Trigonal Sc2Ti5Ni21 from first principles

The starting structure is that of TiPt3 (P-3m1), with Pt replaced by Ni, and the Ti on one of its sites replaced by Sc.

Method
VASP relaxed the atoms and the lattice in PBE, with PBE PAW potentials (Sc_sv, Ti_pv, Ni_pv), a 520 eV cutoff, Gaussian smearing of 0.1 eV and 6×6×2 k-points along the computed cell's own vectors. The spins are collinear and spin–orbit coupling is left out, so no moment has an orbital part. An atom's moment is the part within a sphere round it, so the atoms' moments needn't add up to the cell's.

Computing times, on virtual CPUs of a shared Intel Xeon server
Method | k-points | Work | Runs | Total CPU time
PBE (VASP) | 6×6×2 | 1 cell of 28 atoms, relaxed | 2 | 3.4 h
A total includes any relaxation, mostly from another method's geometry, and further runs for band edges, spin states, other properties or references, whose cells and meshes can differ.

The PBE formation energy is against the pure elements, each relaxed by the same method, and has no fitted corrections. In a test on known compounds, such values lay typically 0.05 eV per atom from measured enthalpies, and over 0.18 in one case of ten. It doesn't show whether the crystal is stable against other compounds.

Structure
The crystal is trigonal, P-3m1 (No. 164), with a = 5.133 Å, c = 14.639 Å. These and the sites are of the conventional cell, and the computed one has 28 atoms.

Element | Site | Position | Spin moment in PBE (μB)
Sc | 2d | 2/3, 1/3, 0.4296 | 0.00
Ti | 2c | 0, 0, 0.2811 | 0.00
Ti | 2d | 1/3, 2/3, 0.1423 | 0.00
Ti | 1a | 0, 0, 0 | 0.00
Ni | 6i | 0.1643, 0.3286, 0.4242 | 0.00
Ni | 6i | 0.3442, 0.1721, 0.1408 | 0.00
Ni | 6i | 0.0046, 0.5023, 0.2815 | 0.00
Ni | 3e | 0, 1/2, 0 | 0.00

Results
Property | Method and value
Net spin moment of the 28-atom cell | PBE gives 0.00 μB
Formation energy | PBE gives −0.464 eV/atom
Volume | PBE gives 11.93 Å³ per atom

In PBE the state given has no atom with a moment of 0.1 μB or more, and no gap or one of under 0.1 eV. Its spins started with sizes of 1.5 μB on Ni. The crystal was relaxed from a start with parallel spins. No antiparallel start was tried, and one might keep its moments. The relaxation kept the symmetry of the atoms and their starting spins. Any distortions of under 0.02 Å were then averaged out.